Relaxed structures: Ti5Se4

Films of Ti5Se4 with (110) faces were cut to different thicknesses. Each has the bulk's composition, and bare surfaces. The in-plane lattice was held at the bulk's, and all atoms relaxed.

The (110) surface of Ti5Se4 (I4/m), 6.8 Å film, relaxed in r2SCAN:
9
Lattice="7.0646 -0.0178 0 -0.8563 3.3891 0 0 0 17.474" pbc="T T F"
Se 0.989 2.053 6.479
Ti 5.82 3.273 6.792
Se 4.465 1.128 7.242
Ti 2.219 0.561 8.282
Ti -0.428 1.695 8.737
Ti 3.989 2.811 9.192
Se 1.743 2.243 10.232
Ti 0.388 0.098 10.682
Se 5.219 1.319 10.995

The (110) surface of Ti5Se4 (I4/m), 6.8 Å film, relaxed in PBEsol:
9
Lattice="6.9951 0 0 -0.8395 3.3226 0 0 0 17.474" pbc="T T F"
Se 0.998 2.02 6.499
Ti 5.762 3.223 6.77
Se 4.41 1.114 7.244
Ti 2.183 0.551 8.291
Ti -0.42 1.661 8.737
Ti 3.973 2.771 9.183
Se 1.746 2.208 10.23
Ti 0.393 0.099 10.704
Se 5.157 1.303 10.975

The (110) surface of Ti5Se4 (I4/m), 13.6 Å film, relaxed in r2SCAN:
18
Lattice="7.0646 -0.0178 0 -0.8563 3.3891 0 0 0 24.256" pbc="T T F"
Se 1.018 2.06 6.458
Ti 5.85 3.281 6.763
Se 4.506 1.139 7.203
Ti 2.239 0.566 8.242
Ti -0.387 1.705 8.732
Ti 4.08 2.834 9.133
Se 1.801 2.258 10.163
Ti 0.473 0.119 10.876
Se 5.249 1.326 10.959
Se 1.388 0.351 13.297
Ti 6.164 1.557 13.38
Se 3.979 2.808 14.093
Ti 1.7 2.232 15.123
Ti 6.167 3.361 15.524
Ti 4.398 1.111 16.014
Se 2.13 0.538 17.053
Ti -0.07 1.785 17.493
Se 4.762 3.006 17.798

The (110) surface of Ti5Se4 (I4/m), 13.6 Å film, relaxed in PBEsol:
18
Lattice="6.9951 0 0 -0.8395 3.3226 0 0 0 24.256" pbc="T T F"
Se 0.994 2.019 6.513
Ti 5.758 3.222 6.771
Se 4.416 1.116 7.243
Ti 2.17 0.548 8.287
Ti -0.413 1.663 8.759
Ti 4.02 2.783 9.169
Se 1.761 2.212 10.208
Ti 0.433 0.109 10.918
Se 5.148 1.301 10.976
Se 1.427 0.361 13.28
Ti 6.142 1.552 13.338
Se 3.975 2.772 14.048
Ti 1.716 2.201 15.087
Ti 6.149 3.321 15.497
Ti 4.405 1.113 15.969
Se 2.159 0.546 17.013
Ti -0.022 1.762 17.485
Se 4.742 2.965 17.743

The (110) surface of Ti5Se4 (I4/m), 20.3 Å film, relaxed in r2SCAN:
27
Lattice="7.0646 -0.0178 0 -0.8563 3.3891 0 0 0 31.0379" pbc="T T F"
Se 0.994 2.054 6.426
Ti 5.825 3.274 6.726
Se 4.484 1.133 7.172
Ti 2.213 0.559 8.207
Ti -0.408 1.7 8.701
Ti 4.066 2.83 9.101
Se 1.78 2.252 10.127
Ti 0.448 0.113 10.862
Se 5.232 1.322 10.926
Se 1.416 0.358 13.26
Ti 6.197 1.566 13.318
Se 4.023 2.819 14.06
Ti 1.711 2.235 15.073
Ti 0 0 15.519
Ti 4.498 1.136 15.965
Se 2.185 0.552 16.978
Ti 0.011 1.806 17.72
Se 4.792 3.014 17.778
Se 0.977 2.05 20.112
Ti 5.76 3.258 20.176
Se 4.429 1.119 20.911
Ti 2.142 0.541 21.937
Ti 6.616 1.672 22.337
Ti 3.995 2.812 22.831
Se 1.724 2.238 23.866
Ti 0.383 0.097 24.312
Se 5.214 1.317 24.612

The (110) surface of Ti5Se4 (I4/m), 20.3 Å film, relaxed in PBEsol:
27
Lattice="6.9951 0 0 -0.8395 3.3226 0 0 0 31.0379" pbc="T T F"
Se 1.01 2.022 6.51
Ti 5.773 3.226 6.771
Se 4.43 1.119 7.24
Ti 2.184 0.552 8.283
Ti -0.399 1.667 8.757
Ti 4.035 2.787 9.165
Se 1.773 2.215 10.206
Ti 0.444 0.112 10.919
Se 5.161 1.304 10.97
Se 1.433 0.362 13.281
Ti 6.15 1.554 13.329
Se 3.989 2.775 14.043
Ti 1.706 2.198 15.082
Ti 0 0 15.519
Ti 4.45 1.124 15.955
Se 2.167 0.548 16.994
Ti 0.006 1.769 17.709
Se 4.723 2.961 17.757
Se 0.994 2.019 20.068
Ti 5.712 3.211 20.119
Se 4.383 1.107 20.831
Ti 2.121 0.536 21.873
Ti 6.555 1.656 22.281
Ti 3.972 2.771 22.755
Se 1.726 2.203 23.798
Ti 0.382 0.097 24.267
Se 5.146 1.3 24.528
